Tetragonal Y3Ir2Au from first principles

The starting structure is a calculated one from the Alexandria database (agm002384365).

Structure relaxed by r2SCAN in our DFT code. Relaxed separately: the hybrid HSE06 (our DFT code).

Computing times, on virtual CPUs of a shared AMD EPYC server
Method | k-points | One run
r2SCAN (our DFT code) | 11×11×4 | 42 s on 1 CPU
r2SCAN+D3(BJ)-ATM (our DFT code) | 11×11×4 | 33 s on 1 CPU
TM (VASP) | 11×11×4 | not given
MS-PBEl (VASP) | 11×11×4 | not given
HSE06 (our DFT code) | 9×9×3 | 70 s on 4 CPUs
One run is the wall time to compute the 6-atom cell from scratch, at fixed geometry with those k-points, plus any analysis of its bands, orbitals and charges, which differs between methods.

The plasma energy is the unscreened one, from the bands' slopes on the Fermi surface, which was sampled on a fine grid of its own, and not on the k-mesh. It is not the plasmon's energy, which is shifted by transitions between bands. Among metals that have been measured, Drude fits to optical data mostly come within 10% of such values for simple and noble metals. They are up to about 40% lower for transition metals and their compounds, and lower still for strongly correlated ones. The mean over directions is a root mean square. Spin-orbit coupling can matter with Au and Ir: in tests on metals with 5d elements, it lowered the plasma energy by 5% typically and 17% at most. The resistivity is only the part that phonons cause in a perfect, ordered crystal, by the Boltzmann equation with harmonic phonons and no thermal expansion. In tests, half of 74 compounds measured 1.1 to 2 times r2SCAN's value, or 1.2 to 2.1 times PBEsol's, in part from their defects. A quarter measured more, carbides often several times as much, and a few about a third less than was computed. Spin-orbit coupling is left out, and can matter with Au or Ir: in tests with Ta, W, Re, Ir and Pt, leaving it out put the resistivity 4 to 36% low. The mean over directions is the inverse of the mean conductivity, and is near a polycrystal's value. HSE06 tends to make a metal's bands too wide and its moments too large, so a GGA is often nearer to measurement.

The crystal is tetragonal (P4/mmm). Its primitive cell in extended XYZ format, in Å:
6
Lattice="3.396 0 0 0 3.396 0 0 0 10.9129" pbc="T T T"
Y 0 0 0
Y 0 0 3.467
Y 0 0 7.446
Ir 1.698 1.698 1.771
Ir 1.698 1.698 9.142
Au 1.698 1.698 5.456

Method | Formation energy (eV/atom) | Volume per atom (Å³) | Resistivity from phonons at 300 K (mean over directions), in μΩ cm | Drude plasma energy (mean over directions), in eV
r2SCAN | −0.913 | 20.98 | 13.1 | 5.05
HSE06 | −0.934 | 20.89 | n/a | n/a

It has no band gap in r2SCAN. It has none in HSE06 either.

At 0 K, r2SCAN finds no imaginary vibration in a supercell of 192 atoms.